Crystal record: Pb3GeSi10 (R3m)

This crystal was built from Sn3GeSi10 (R3m; itself made from Si by substitution) by replacing Sn by Pb.

Structure relaxed by r2SCAN in the program VASP. Relaxed separately: PBEsol (Quantum ESPRESSO).

Computing times, on virtual CPUs of a shared Intel Xeon server
Method | k-points | One run
r2SCAN (VASP) | 10×10×10 | not given
PBEsol (Quantum ESPRESSO) | 10×10×10 | 7.6 min on 16 CPUs
r2SCAN-L (VASP) | 10×10×10 | not given
One run is the wall time to compute the 14-atom cell from scratch, at fixed geometry with those k-points, plus any analysis of its bands, orbitals and charges, which differs between methods.

The density of states is a broadened average over interpolated bands, and can be 20% or more from the value at the Fermi level itself.

The crystal is trigonal (R3m). Its primitive cell in POSCAR format:
Pb3GeSi10
1.0
2.0345 3.5239 0
-2.0345 3.5239 0
0 -2.3493 23.4472
Si Ge Pb
10 1 3
Direct
0.9607 0.9607 0.8822
0.6375 0.6375 0.9125
0.2504 0.2504 0.7511
0.9271 0.9271 0.7814
0.2169 0.2169 0.6507
0.5055 0.5055 0.5165
0.1092 0.1092 0.3277
0.7859 0.7859 0.3577
0.076 0.076 0.2279
0.6708 0.6708 0.0123
0.5395 0.5395 0.6185
0.8238 0.8238 0.4715
0.3942 0.3942 0.1827
0.3524 0.3524 0.0572

Formation energy (eV/atom): r2SCAN gives 0.256, PBEsol gives 0.266
Volume per atom (Å³): r2SCAN gives 24.01, PBEsol gives 23.81
Density of states within 0.4 eV of E_F (states/eV per atom): r2SCAN gives 0.12, PBEsol gives 0.17

It has no band gap in r2SCAN, and the states at the Fermi level are mainly Si p and Pb p. The machine-learned potential SevenNet-l3i5 has no result, as it relaxes the crystal to another structure.

In r2SCAN it is unstable against its elements.